Relaxed structures: CrCo3

In CrCo3, one Co atom in 24 (next to 8 Co and 4 Cr) was replaced by Zn or Ir. All runs used one cell of 32 atoms, in which the atoms and the lattice relaxed.

Zn substituting for Co (next to 8 Co and 4 Cr) in CrCo3 (P4/mmm), 1 in 24, spin-polarized, relaxed in r2SCAN (doubtful):
{"group": "I4mm", "cell": {"a": 7.104, "c": 14.463}, "sites": [["Co", "2a", 0, 0, 0.372], ["Co", "2a", 0, 0, 0.6278], ["Co", "2a", 0, 0, 0.8729], ["Co", "4b", 0, 0.5, 0.1352], ["Co", "4b", 0, 0.5, 0.3639], ["Co", "8c", 0.2446, 0.2446, 0.632], ["Co", "8c", 0.2465, 0.2465, 0.3681], ["Co", "8d", 0, 0.2462, 0.7522], ["Co", "8d", 0, 0.2512, 0.2505], ["Cr", "8d", 0, 0.2604, 0.5001], ["Cr", "8d", 0, 0.2635, 0.9979], ["Zn", "2a", 0, 0, 0.1263]]}

Zn substituting for Co (next to 8 Co and 4 Cr) in CrCo3 (P4/mmm), 1 in 24, spin-polarized, relaxed in PBEsol:
{"group": "I4mm", "cell": {"a": 6.903, "c": 14.063}, "sites": [["Co", "2a", 0, 0, 0.3723], ["Co", "2a", 0, 0, 0.6273], ["Co", "2a", 0, 0, 0.8735], ["Co", "4b", 0, 0.5, 0.1249], ["Co", "4b", 0, 0.5, 0.3746], ["Co", "8c", 0.2474, 0.2474, 0.6255], ["Co", "8c", 0.2499, 0.2499, 0.3735], ["Co", "8d", 0, 0.2498, 0.7499], ["Co", "8d", 0, 0.256, 0.2525], ["Cr", "8d", 0, 0.2484, 0.5], ["Cr", "8d", 0, 0.2547, 0.9979], ["Zn", "2a", 0, 0, 0.1305]]}

Ir substituting for Co (next to 8 Co and 4 Cr) in CrCo3 (P4/mmm), 1 in 24, spin-polarized, relaxed in r2SCAN (doubtful):
{"group": "I4mm", "cell": {"a": 7.121, "c": 14.51}, "sites": [["Co", "2a", 0, 0, 0.3709], ["Co", "2a", 0, 0, 0.6296], ["Co", "2a", 0, 0, 0.8715], ["Co", "4b", 0, 0.5, 0.1357], ["Co", "4b", 0, 0.5, 0.3642], ["Co", "8c", 0.246, 0.246, 0.8682], ["Co", "8c", 0.2474, 0.2474, 0.6323], ["Co", "8d", 0, 0.2468, 0.75], ["Co", "8d", 0, 0.2497, 0.2524], ["Cr", "8d", 0, 0.2579, 0.499], ["Cr", "8d", 0, 0.2651, 0.9997], ["Ir", "2a", 0, 0, 0.1222]]}

Ir substituting for Co (next to 8 Co and 4 Cr) in CrCo3 (P4/mmm), 1 in 24, spin-polarized, relaxed in PBEsol:
{"group": "I4mm", "cell": {"a": 6.926, "c": 14.024}, "sites": [["Co", "2a", 0, 0, 0.374], ["Co", "2a", 0, 0, 0.6269], ["Co", "2a", 0, 0, 0.875], ["Co", "4b", 0, 0.5, 0.1262], ["Co", "4b", 0, 0.5, 0.3739], ["Co", "8c", 0.2456, 0.2456, 0.6261], ["Co", "8c", 0.2498, 0.2498, 0.3741], ["Co", "8d", 0, 0.2494, 0.7504], ["Co", "8d", 0, 0.2547, 0.2519], ["Cr", "8d", 0, 0.2485, 0.4999], ["Cr", "8d", 0, 0.2551, 0.9975], ["Ir", "2a", 0, 0, 0.1243]]}
